Computed properties of SnGeSi4 (I-4m2)

SnGeSi4 was derived from GeSi2 (I41/amd; itself made from Si by substitution) by making a 1 + 1 superlattice of Ge and Sn (001) planes.

Structure relaxed by PBEsol in the program VASP. Also run on that structure: G0W0@PBE (VASP). Relaxed separately: the machine-learned potential PET-OMat-S.

Computing times, on virtual CPUs of a shared server
Method | k-points | One run
PBEsol (VASP) | 6×6×6 | 52 s on 1 CPU
rSCAN (VASP) | 6×6×6 | 69 s on 1 CPU
PBE0 (VASP) | 3×3×3 | 62 s on 1 CPU
G0W0@PBE (VASP) | 3×3×3 | 4.9 min on 8 CPUs
PET-OMat-S | n/a | under 1 s on 1 CPU
One run is the wall time to compute the 6-atom cell from scratch, at fixed geometry with those k-points, plus any analysis of its bands, orbitals and charges, which differs between methods.

The G0W0@PBE gap is rough, as its k-mesh is coarse.

data_SnGeSi4
_symmetry_space_group_name_H-M 'I-4m2'
_symmetry_Int_Tables_number 119
_cell_length_a 3.992
_cell_length_b 3.992
_cell_length_c 16.992
_cell_angle_alpha 90
_cell_angle_beta 90
_cell_angle_gamma 90
loop_
_atom_site_label
_atom_site_fract_x
_atom_site_fract_y
_atom_site_fract_z
Si1 0 0 0.3434
Si2 0 0.5 0.0805
Sn1 0.5 0 0.25
Ge1 0 0 0

Band gap (eV): PBEsol gives 0.17, G0W0@PBE gives 0.76
Formation energy (eV/atom): PBEsol gives 0.087, PET-OMat-S gives 0.095
Volume per atom (Å³): PBEsol gives 22.56, PET-OMat-S gives 23.18
Bulk modulus (GPa): PBEsol gives 77, PET-OMat-S gives 70

The PBEsol gap is so narrow that the bands may be crossed or inverted. The hybrid PBE0 in the program VASP disagrees on the band gap, giving 1.60 eV.

At 0 K, PBEsol finds no imaginary vibration at the zone centre. In PBEsol it is unstable against its elements.